Computed properties of TiCoAl (P-62m)

TiCoAl was modelled from TiCoGe (P-62m) by replacing Ge by Al.

How was it computed?
Structure relaxed by PBEsol in the program GPAW. Also run on that structure: r2SCAN (GPAW) and MS1 (VASP). Relaxed separately: the machine-learned potential PET-OMat-S.

Computing times, on virtual CPUs of a shared Intel Xeon server
Method | k-points | One run
PBEsol (GPAW) | 7×7×9 | 71 s on 4 CPUs
r2SCAN (GPAW) | 7×7×9 | 2.2 min on 6 CPUs
MS1 (VASP) | 7×7×9 | not given
PET-OMat-S | n/a | under 1 s on 1 CPU
One run is the wall time to compute the 9-atom cell from scratch, at fixed geometry with those k-points, plus any analysis of its bands, orbitals and charges, which differs between methods.

A machine-learned potential finds that this structure, once disturbed, distorts and gains at least 19 meV per atom. The properties listed below are for a state with no moment on Co. MS1 is a meta-GGA “made simple”, with one fitted parameter. The density of states is a broadened average over interpolated bands, and can be 20% or more from the value at the Fermi level itself. A review of the runs doubts the density of states, as the average over energy may be far from the value at the Fermi level itself, and can even change the other way.

Where are the atoms?
The crystal is hexagonal (P-62m). Its primitive cell in fractional coordinates:
a, b, c = 5.988, 5.988, 4.002 Å; α, β, γ = 90°, 90°, 120°
Ti 0.4816 0 0
Ti 0.5184 0.5184 0
Ti 0 0.4816 0
Co 0.7659 0 0.5
Co 0.2341 0.2341 0.5
Co 0 0.7659 0.5
Al 0 0 0
Al 0.3333 0.6667 0.5
Al 0.6667 0.3333 0.5

What does the calculation predict?
Property | Method and value
Formation energy (eV/atom) | PBEsol gives −0.351, PET-OMat-S gives −0.350
Volume per atom (Å³) | PBEsol gives 13.81, PET-OMat-S gives 14.20
Bulk modulus (GPa) | PET-OMat-S gives 133
Density of states within 0.4 eV of E_F (states/eV per atom) | PBEsol gives 0.77, r2SCAN gives 0.69, MS1 gives 0.67

It has no band gap in PBEsol, and the states at the Fermi level are mainly Co d and Ti d.

What is known of its stability?
At 0 K, PET-OMat-S finds a vibration that is very soft or unstable.